Relaxed structures: Ag2Al3

The outermost plane of Al on both faces of a (001) film of Ag2Al3 was replaced by Ga, In or Sn. The film has 10 atoms in its cell. They relaxed, at the in-plane lattice that an earlier step gave it.

A (001) film of Ag2Al3, about 10 Å thick (on the ordered crystal's own axes), relaxed in PBE (VASP):
10
Lattice="3.9532 0 0 -1.9766 4.3682 0 0 0 21.9486" pbc="T T F"
Al 1.977 1.491 6.841
Ag 0 3.187 7.478
Al 0 0.551 8.467
Ag 1.977 2.446 9.648
Al 0 4.282 10.418
Al 0 1.738 11.531
Ag 1.977 3.574 12.301
Al 1.977 1.1 13.481
Ag 0 2.832 14.47
Al 0 0.16 15.107

A (001) film of Ag2Al3, about 10 Å thick (on the ordered crystal's own axes), with Ga for the outermost Al, relaxed in PBE (VASP):
10
Lattice="3.9532 0 0 -1.9766 4.3682 0 0 0 21.266" pbc="T T F"
Ga 1.977 1.486 6.421
Ag 0 3.201 7.209
Al 0 0.581 8.119
Ag 1.977 2.446 9.319
Al 0 4.286 10.075
Al 0 1.733 11.191
Ag 1.977 3.573 11.947
Al 1.977 1.07 13.147
Ag 0 2.818 14.057
Ga 0 0.165 14.845

A (001) film of Ag2Al3, about 10 Å thick (on the ordered crystal's own axes), with In for the outermost Al, relaxed in PBE (VASP):
10
Lattice="3.9532 0 0 -1.9766 4.3682 0 0 0 21.266" pbc="T T F"
In 1.977 1.666 5.836
Ag 0 3.375 7.29
Al 0 0.736 8.164
Ag 1.977 2.481 9.264
Al 0 4.312 10.138
Al 0 1.707 11.128
Ag 1.977 3.538 12.002
Al 1.977 0.915 13.102
Ag 0 2.644 13.976
In 1.977 4.353 15.43

A (001) film of Ag2Al3, about 10 Å thick (on the ordered crystal's own axes), with Sn for the outermost Al, relaxed in PBE (VASP):
10
Lattice="3.9532 0 0 -1.9766 4.3682 0 0 0 21.266" pbc="T T F"
Sn 1.977 1.616 6.052
Ag 0 3.351 7.32
Al 0 0.703 8.131
Ag 1.977 2.473 9.266
Al 0 4.314 10.155
Al 0 1.705 11.111
Ag 1.977 3.546 12
Al 1.977 0.948 13.135
Ag 0 2.668 13.946
Sn 0 0.036 15.214
